H2Br3 (Fdd2)

This crystal was built from H2I3 (Fdd2) by replacing I by Br.

How was it computed?
Our DFT code relaxed the cell in rVV10, with our DFT code's soft PAW datasets, plane waves to 420 eV, Gaussian smearing of 0.1 eV. That geometry also served for the hybrid HISS (our DFT code).

Computing times, on virtual CPUs of a shared AMD EPYC server
Method | k-points | One run
rVV10 (our DFT code) | 11×11×11 | 2.5 min on 1 CPU
HISS (our DFT code) | 10×10×10 | 81 s on 16 CPUs
One run is the wall time to compute the 10-atom cell from scratch, at fixed geometry with those k-points, plus any analysis of its bands, orbitals and charges, which differs between methods.

A machine-learned potential finds that this structure, once disturbed, distorts and gains at least 26 meV per atom. The formation energy's elemental references include the Br2 molecule. HISS tends to make a metal's bands too wide and its moments too large, so a GGA is often nearer to measurement. HISS is a doubly range-separated hybrid on PBE, with exact exchange only at middle range. The density of states is a broadened average over interpolated bands, and can be 20% or more from the value at the Fermi level itself. The geometry comes from the rVV10 functional, which tends to make lattice constants too large, by up to about 3%.

What does the calculation predict?
Formation energy (eV/atom): rVV10 gives −0.137
Volume per atom (Å³): rVV10 gives 23.14
Density of states at E_F (states/eV per atom): rVV10 gives 0.55, HISS gives 0.32
Highest phonon at Γ (cm⁻¹): rVV10 gives 4286

It has no band gap in rVV10, and the states at the Fermi level are mainly Br p. It has none in HISS either. With 15×15×15 k-points in place of 11×11×11, rVV10 gives a formation energy of −0.165 eV/atom. Local-orbital LDA in the program SIESTA disagrees on the volume per atom, giving 20.52 Å³. BEEF-vdW in the program VASP has no result, as its relaxation didn't settle in 14 steps. Local-orbital LDA in the program CP2K has no result, as its relaxation didn't settle in 14 steps.

What is known of its stability?
At 0 K, rVV10 finds a vibration that is very soft or unstable.

Where are the atoms?
The crystal is orthorhombic (Fdd2). Its primitive cell in JSON:
{"lattice_angstrom": [[-2.6465, 0.0, 0.0], [1.3233, 0.0, 7.4339], [1.3233, 11.7642, 0.0]], "species": ["H", "H", "H", "H", "Br", "Br", "Br", "Br", "Br", "Br"], "fractional": [[0.9763, 0.0739, 0.0271], [0.0977, 0.0739, 0.9729], [0.3748, 0.5739, 0.5271], [0.1991, 0.5739, 0.4729], [0.7784, 0.5568, 0.0], [0.0284, 0.0568, 0.5], [0.4197, 0.3088, 0.7496], [0.889, 0.3088, 0.2504], [0.8886, 0.8088, 0.2496], [0.9201, 0.8088, 0.7504]]}